Relaxed structures: Pd6Te5S

In Pd6Te5S, every Pd atom was replaced by Mn or Pt. Each began in the structure of Pd6Te5S, and the atoms and the lattice relaxed within its symmetry.

Pd6Te5S (R32), relaxed in PBEsol (our DFT code):
{"group": "R32", "cell": {"a": 7.064, "c": 16.828}, "sites": [["Pd", "18f", 0.0021, 0.6805, 0.4177], ["S", "3b", 0, 0, 0.5], ["Te", "6c", 0, 0, 0.1672], ["Te", "9d", 0, 0.33, 0]]}

Pd6Te5S (R32), relaxed in LDA (GPAW):
{"group": "R32", "cell": {"a": 7.001, "c": 16.656}, "sites": [["Pd", "18f", 0.0014, 0.6792, 0.4176], ["S", "3b", 0, 0, 0.5], ["Te", "6c", 0, 0, 0.1674], ["Te", "9d", 0, 0.3306, 0]]}

Pd6Te5S (R32), relaxed in MS1 (VASP):
{"group": "R32", "cell": {"a": 7.069, "c": 16.897}, "sites": [["Pd", "18f", 0.0005, 0.6752, 0.5829], ["S", "3b", 0, 0, 0.5], ["Te", "6c", 0, 0, 0.1682], ["Te", "9d", 0, 0.3306, 0]]}

Mn6Te5S (R32), spin-polarized, not the ground state, relaxed in MS1 (VASP) (doubtful):
{"group": "R32", "cell": {"a": 7.055, "c": 19.7}, "sites": [["Mn", "18f", 0.0049, 0.6923, 0.9193], ["S", "3a", 0, 0, 0], ["Te", "6c", 0, 0, 0.335], ["Te", "9e", 0, 0.3304, 0.5]]}

Mn6Te5S (R32), spin-polarized, not the ground state, relaxed in r2SCAN (GPAW) (doubtful):
{"group": "R32", "cell": {"a": 7.094, "c": 19.979}, "sites": [["Mn", "18f", 0.0042, 0.6916, 0.4198], ["S", "3b", 0, 0, 0.5], ["Te", "6c", 0, 0, 0.165], ["Te", "9d", 0, 0.3317, 0]]}

Mn6Te5S (R32), spin-polarized, not the ground state, relaxed in HSE06 (our DFT code) (doubtful):
{"group": "R32", "cell": {"a": 7.116, "c": 20.101}, "sites": [["Mn", "18f", 0.0052, 0.6922, 0.9196], ["S", "3a", 0, 0, 0], ["Te", "6c", 0, 0, 0.3352], ["Te", "9e", 0, 0.3312, 0.5]]}

Pt6Te5S (R32), unstable to distortion according to a learned potential, relaxed in LDA (GPAW):
{"group": "R32", "cell": {"a": 7.126, "c": 16.442}, "sites": [["Pt", "18f", 0.002, 0.6764, 0.4174], ["S", "3b", 0, 0, 0.5], ["Te", "6c", 0, 0, 0.1671], ["Te", "9d", 0, 0.3319, 0]]}

Pt6Te5S (R32), unstable to distortion according to a learned potential, relaxed in MS1 (VASP):
{"group": "R32", "cell": {"a": 7.197, "c": 16.446}, "sites": [["Pt", "18f", 0.0012, 0.672, 0.0828], ["S", "3a", 0, 0, 0], ["Te", "6c", 0, 0, 0.3321], ["Te", "9e", 0, 0.3321, 0.5]]}

Pt6Te5S (R32), unstable to distortion according to a learned potential, relaxed in r2SCAN (GPAW):
{"group": "R32", "cell": {"a": 7.198, "c": 16.892}, "sites": [["Pt", "18f", 0.0016, 0.674, 0.9172], ["S", "3a", 0, 0, 0], ["Te", "6c", 0, 0, 0.3325], ["Te", "9e", 0, 0.3321, 0.5]]}

Pt6Te5S (R32), unstable to distortion according to a learned potential, relaxed in HSE06 (our DFT code):
{"group": "R32", "cell": {"a": 7.162, "c": 16.821}, "sites": [["Pt", "18f", 0.0015, 0.6747, 0.9171], ["S", "3a", 0, 0, 0], ["Te", "6c", 0, 0, 0.3322], ["Te", "9e", 0, 0.3316, 0.5]]}

Pt6Te5S (R32), held on the lattice of Pd6Te5S, relaxed in PBEsol (our DFT code):
{"group": "R32", "cell": {"a": 7.064, "c": 16.829}, "sites": [["Pt", "18f", 0.0033, 0.6782, 0.4176], ["S", "3b", 0, 0, 0.5], ["Te", "6c", 0, 0, 0.1669], ["Te", "9d", 0, 0.3306, 0]]}

Pt6Te5S (R32), held on the lattice of Pd6Te5S, relaxed in MS1 (VASP):
{"group": "R32", "cell": {"a": 7.069, "c": 16.897}, "sites": [["Pt", "18f", 0.0004, 0.6722, 0.0828], ["S", "3a", 0, 0, 0], ["Te", "6c", 0, 0, 0.3321], ["Te", "9e", 0, 0.3318, 0.5]]}

Pt6Te5S (R32), held on the lattice of Pd6Te5S, relaxed in r2SCAN (GPAW):
{"group": "R32", "cell": {"a": 7.099, "c": 17.225}, "sites": [["Pt", "18f", 0.0014, 0.674, 0.9173], ["S", "3a", 0, 0, 0], ["Te", "6c", 0, 0, 0.3324], ["Te", "9e", 0, 0.3318, 0.5]]}

Pt6Te5S (R32), held on the lattice of Pd6Te5S, relaxed in HSE06 (our DFT code):
{"group": "R32", "cell": {"a": 7.068, "c": 17.081}, "sites": [["Pt", "18f", 0.0014, 0.675, 0.4172], ["S", "3b", 0, 0, 0.5], ["Te", "6c", 0, 0, 0.1678], ["Te", "9d", 0, 0.3314, 0]]}
